Relaxed structures: BaCaSeTe

The Se and Te atoms of BaCaSeTe were arranged in different patterns on the sites that they share. All patterns used one cell of 16 atoms with 8 of these sites, and the atoms and the lattice relaxed.

BaCaSeTe (P2/m), Pm order with 67% unlike pairs, relaxed in HSE06 (VASP):
{"group": "P2/m", "cell": {"a": 7.98, "b": 4.604, "c": 7.992, "beta": 109.44}, "sites": [["Ba", "1f", 0, 0.5, 0.5], ["Ba", "1g", 0.5, 0, 0.5], ["Ca", "1a", 0, 0, 0], ["Ca", "1e", 0.5, 0.5, 0], ["Se", "2m", 0.2578, 0, 0.7708], ["Te", "2n", 0.2415, 0.5, 0.2224]]}

BaCaSeTe (P2/m), Pm order with 67% unlike pairs, relaxed in PBEsol (Quantum ESPRESSO):
{"group": "P2/m", "cell": {"a": 7.879, "b": 4.545, "c": 7.891, "beta": 109.44}, "sites": [["Ba", "1f", 0, 0.5, 0.5], ["Ba", "1g", 0.5, 0, 0.5], ["Ca", "1a", 0, 0, 0], ["Ca", "1e", 0.5, 0.5, 0], ["Se", "2m", 0.2583, 0, 0.7727], ["Te", "2n", 0.2409, 0.5, 0.221]]}

BaCaSeTe (P2/m), Pm order with 67% unlike pairs, relaxed in r2SCAN (VASP):
{"group": "P2/m", "cell": {"a": 7.988, "b": 4.609, "c": 8.011, "beta": 109.41}, "sites": [["Ba", "1f", 0, 0.5, 0.5], ["Ba", "1g", 0.5, 0, 0.5], ["Ca", "1a", 0, 0, 0], ["Ca", "1e", 0.5, 0.5, 0], ["Se", "2m", 0.2581, 0, 0.7717], ["Te", "2n", 0.2413, 0.5, 0.2218]]}

BaCaSeTe (Cm), relaxed in PBEsol (Quantum ESPRESSO):
{"group": "Cm", "cell": {"a": 15.731, "b": 9.075, "c": 9.103, "beta": 125.22}, "sites": [["Ba", "2a", 0.0059, 0, 0.0262], ["Ba", "2a", 0.0064, 0.5, 0.026], ["Ba", "4b", 0.2596, 0.2506, 0.021], ["Ca", "2a", 0.0064, 0.5, 0.5052], ["Ca", "2a", 0.008, 0, 0.5077], ["Ca", "4b", 0.2485, 0.2491, 0.5104], ["Se", "2a", 0.2467, 0, 0.7411], ["Se", "2a", 0.2619, 0.5, 0.2862], ["Se", "4b", 0.0136, 0.2495, 0.2906], ["Te", "2a", 0.246, 0.5, 0.7366], ["Te", "2a", 0.2649, 0, 0.2944], ["Te", "4b", 0.4956, 0.2505, 0.7374]]}

BaCaSeTe (Cm), relaxed in r2SCAN (VASP):
{"group": "Cm", "cell": {"a": 15.951, "b": 9.203, "c": 9.238, "beta": 125.17}, "sites": [["Ba", "2a", 0.0057, 0, 0.0262], ["Ba", "2a", 0.0065, 0.5, 0.0264], ["Ba", "4b", 0.2597, 0.2507, 0.0209], ["Ca", "2a", 0.0062, 0.5, 0.5056], ["Ca", "2a", 0.008, 0, 0.5082], ["Ca", "4b", 0.2488, 0.249, 0.5105], ["Se", "2a", 0.2468, 0, 0.7416], ["Se", "2a", 0.2615, 0.5, 0.2847], ["Se", "4b", 0.0135, 0.2494, 0.29], ["Te", "2a", 0.2459, 0.5, 0.7367], ["Te", "2a", 0.2643, 0, 0.2928], ["Te", "4b", 0.4961, 0.2506, 0.7387]]}

BaCaSeTe (P21/m), Pm order with 50% unlike pairs, relaxed in HSE06 (VASP):
{"group": "P2_1/m", "cell": {"a": 7.963, "b": 4.583, "c": 7.967, "beta": 109.32}, "sites": [["Ba", "2e", 0.0055, 0.75, 0.7625], ["Ca", "2e", 0.4962, 0.75, 0.2307], ["Se", "2e", 0.275, 0.25, 0.008], ["Te", "2e", 0.2755, 0.75, 0.5079]]}

BaCaSeTe (P21/m), Pm order with 50% unlike pairs, relaxed in PBEsol (Quantum ESPRESSO):
{"group": "P2_1/m", "cell": {"a": 7.864, "b": 4.525, "c": 7.867, "beta": 109.31}, "sites": [["Ba", "2e", 0.0055, 0.75, 0.7626], ["Ca", "2e", 0.496, 0.75, 0.2299], ["Se", "2e", 0.2763, 0.25, 0.0086], ["Te", "2e", 0.2775, 0.75, 0.5084]]}

BaCaSeTe (P21/m), Pm order with 50% unlike pairs, relaxed in r2SCAN (VASP):
{"group": "P2_1/m", "cell": {"a": 7.974, "b": 4.59, "c": 7.986, "beta": 109.31}, "sites": [["Ba", "2e", 0.2632, 0.25, 0.5059], ["Ca", "2e", 0.269, 0.75, 0.0037], ["Se", "2e", 0.4916, 0.25, 0.2238], ["Te", "2e", 0.0079, 0.25, 0.7756]]}
